Crystal record: WCo7 (I4/mmm)

This crystal was derived from WPd7 (I4/mmm) by replacing Pd by Ni, then replacing Ni by Co.

The geometry is from PBEsol (VASP, 450 eV cutoff) under symmetry constraints. Single-point runs followed with LDA+SOC (VASP) and r2SCAN (GPAW). Values from the machine-learned potential PET-OMat-S follow a separate relaxation.

Computing times, on virtual CPUs of a shared Intel Xeon server
Method | k-points | One run
PBEsol (VASP) | 10×10×10 | not given
LDA+SOC (VASP) | 10×10×10 | not given
r2SCAN (GPAW) | 10×10×10 | 48 min on 8 CPUs
v2-sregTM (VASP) | 10×10×10 | not given
PET-OMat-S | n/a | under 1 s on 1 CPU
PBEsol+DMFT (w2dynamics) | 12×12×12 | not given
One run is the wall time to compute the 8-atom cell from scratch, at fixed geometry with those k-points, plus any analysis of its bands, orbitals and charges, which differs between methods. DMFT's k-points and times are for primitive cells, which can have fewer atoms, and one run covers its bands and all the iterations of its loop.

The density of states is a broadened average over interpolated bands, and can be 20% or more from the value at the Fermi level itself. Bulk WCo7 was computed with parallel spins. At its relaxed geometry under PBEsol, the lower of two antiparallel starts ends within 15 meV per magnetic atom, so the true order is left open.

The crystal is tetragonal (I4/mmm). Its primitive cell in POSCAR format:
WCo7
1.0
-3.5333 0 0
0 3.5333 0
1.7667 -1.7667 -6.9069
Co W
7 1
Direct
0.5 0.5 0
0.7487 0.7487 0.4974
0.2513 0.2513 0.5026
0.8707 0.3707 0.7413
0.1293 0.6293 0.2587
0.3707 0.8707 0.7413
0.6293 0.1293 0.2587
0 0 0

At 0 K, PET-OMat-S finds no imaginary vibration in a supercell of 32 atoms.

Property | Method and value
Formation energy (eV/atom) | PBEsol gives 0.008, PET-OMat-S gives 0.024
Spin moment per atom (μB) | PBEsol gives 0.89, LDA+SOC gives 0.80, r2SCAN gives 1.24
Volume per atom (Å³) | PBEsol gives 10.78, PET-OMat-S gives 11.26
Bulk modulus (GPa) | PET-OMat-S gives 190
Density of states at E_F (states/eV per atom) | PBEsol gives 1.10, LDA+SOC gives 1.33, r2SCAN gives 0.94

It has no band gap in PBEsol, and the states at the Fermi level are mainly Co d. Dynamical mean-field theory (PBEsol+DMFT in w2dynamics; U = 7.3 eV and J = 0.88 eV on Co d) describes the paramagnet at 600 K. Such results depend on U and J. The paramagnet is a Fermi liquid. It has a mass enhancement of 1.9 and unscreened d moments of up to 0.7 μB.